Relaxed structures: NbPdSi

Biaxial strain was applied to NbPdSi in the (010) plane. Positive strain is tensile. The atoms and the rest of the lattice relaxed, so that the only stress is the imposed one.

NbPdSi (Pnma), -2.4% biaxial strain in the (010) plane, relaxed in r2SCAN:
{"group": "Pnma", "cell": {"a": 6.309, "b": 3.863, "c": 7.273}, "sites": [["Nb", "4c", 0.0269, 0.25, 0.8293], ["Pd", "4c", 0.1487, 0.25, 0.4383], ["Si", "4c", 0.2346, 0.75, 0.6257]]}

NbPdSi (Pnma), -2.4% biaxial strain in the (010) plane, relaxed in PBEsol:
{"group": "Pnma", "cell": {"a": 6.253, "b": 3.859, "c": 7.229}, "sites": [["Nb", "4c", 0.0272, 0.25, 0.8277], ["Pd", "4c", 0.1491, 0.25, 0.4388], ["Si", "4c", 0.2359, 0.75, 0.6252]]}

NbPdSi (Pnma), -2.4% biaxial strain in the (010) plane, relaxed in HSE06:
{"group": "Pnma", "cell": {"a": 6.306, "b": 3.842, "c": 7.25}, "sites": [["Nb", "4c", 0.0266, 0.25, 0.83], ["Pd", "4c", 0.1493, 0.25, 0.4385], ["Si", "4c", 0.2339, 0.75, 0.6262]]}

NbPdSi (Pnma), -1.2% biaxial strain in the (010) plane, relaxed in r2SCAN:
{"group": "Pnma", "cell": {"a": 6.387, "b": 3.807, "c": 7.363}, "sites": [["Nb", "4c", 0.0273, 0.25, 0.8329], ["Pd", "4c", 0.1483, 0.25, 0.438], ["Si", "4c", 0.2327, 0.75, 0.6282]]}

NbPdSi (Pnma), -1.2% biaxial strain in the (010) plane, relaxed in PBEsol:
{"group": "Pnma", "cell": {"a": 6.33, "b": 3.803, "c": 7.318}, "sites": [["Nb", "4c", 0.0275, 0.25, 0.8312], ["Pd", "4c", 0.1487, 0.25, 0.4385], ["Si", "4c", 0.234, 0.75, 0.6276]]}

NbPdSi (Pnma), -1.2% biaxial strain in the (010) plane, relaxed in HSE06:
{"group": "Pnma", "cell": {"a": 6.384, "b": 3.787, "c": 7.339}, "sites": [["Nb", "4c", 0.0269, 0.25, 0.8337], ["Pd", "4c", 0.1489, 0.25, 0.4382], ["Si", "4c", 0.2322, 0.75, 0.6287]]}

NbPdSi (Pnma), +1.2% biaxial strain in the (010) plane, relaxed in r2SCAN:
{"group": "Pnma", "cell": {"a": 6.542, "b": 3.696, "c": 7.542}, "sites": [["Nb", "4c", 0.0272, 0.25, 0.8403], ["Pd", "4c", 0.1477, 0.25, 0.4364], ["Si", "4c", 0.2284, 0.75, 0.6325]]}

NbPdSi (Pnma), +1.2% biaxial strain in the (010) plane, relaxed in PBEsol:
{"group": "Pnma", "cell": {"a": 6.484, "b": 3.691, "c": 7.496}, "sites": [["Nb", "4c", 0.0274, 0.25, 0.8388], ["Pd", "4c", 0.148, 0.25, 0.4369], ["Si", "4c", 0.2295, 0.75, 0.6321]]}

NbPdSi (Pnma), +1.2% biaxial strain in the (010) plane, relaxed in HSE06:
{"group": "Pnma", "cell": {"a": 6.539, "b": 3.675, "c": 7.517}, "sites": [["Nb", "4c", 0.0267, 0.25, 0.8417], ["Pd", "4c", 0.1481, 0.25, 0.4363], ["Si", "4c", 0.2277, 0.75, 0.6331]]}

NbPdSi (Pnma), +2.4% biaxial strain in the (010) plane, relaxed in r2SCAN:
{"group": "Pnma", "cell": {"a": 6.619, "b": 3.641, "c": 7.631}, "sites": [["Nb", "4c", 0.0268, 0.25, 0.8439], ["Pd", "4c", 0.1476, 0.25, 0.4352], ["Si", "4c", 0.2259, 0.75, 0.6344]]}

NbPdSi (Pnma), +2.4% biaxial strain in the (010) plane, relaxed in PBEsol:
{"group": "Pnma", "cell": {"a": 6.561, "b": 3.634, "c": 7.585}, "sites": [["Nb", "4c", 0.0269, 0.25, 0.8427], ["Pd", "4c", 0.1478, 0.25, 0.4356], ["Si", "4c", 0.2268, 0.75, 0.634]]}

NbPdSi (Pnma), +2.4% biaxial strain in the (010) plane, relaxed in HSE06:
{"group": "Pnma", "cell": {"a": 6.616, "b": 3.618, "c": 7.606}, "sites": [["Nb", "4c", 0.0264, 0.25, 0.8453], ["Pd", "4c", 0.148, 0.25, 0.4351], ["Si", "4c", 0.2254, 0.75, 0.6349]]}

NbPdSi (Pnma), +2.4% biaxial strain in the (010) plane, other dimensions held, relaxed in r2SCAN:
{"group": "Pnma", "cell": {"a": 6.619, "b": 3.751, "c": 7.631}, "sites": [["Nb", "4c", 0.0269, 0.25, 0.8415], ["Pd", "4c", 0.1481, 0.25, 0.4361], ["Si", "4c", 0.2277, 0.75, 0.6322]]}

NbPdSi (Pnma), +2.4% biaxial strain in the (010) plane, other dimensions held, relaxed in PBEsol:
{"group": "Pnma", "cell": {"a": 6.561, "b": 3.747, "c": 7.585}, "sites": [["Nb", "4c", 0.027, 0.25, 0.8397], ["Pd", "4c", 0.1484, 0.25, 0.4366], ["Si", "4c", 0.2288, 0.75, 0.6316]]}

NbPdSi (Pnma), +2.4% biaxial strain in the (010) plane, other dimensions held, relaxed in HSE06:
{"group": "Pnma", "cell": {"a": 6.616, "b": 3.731, "c": 7.606}, "sites": [["Nb", "4c", 0.0265, 0.25, 0.843], ["Pd", "4c", 0.1486, 0.25, 0.4361], ["Si", "4c", 0.2271, 0.75, 0.6328]]}
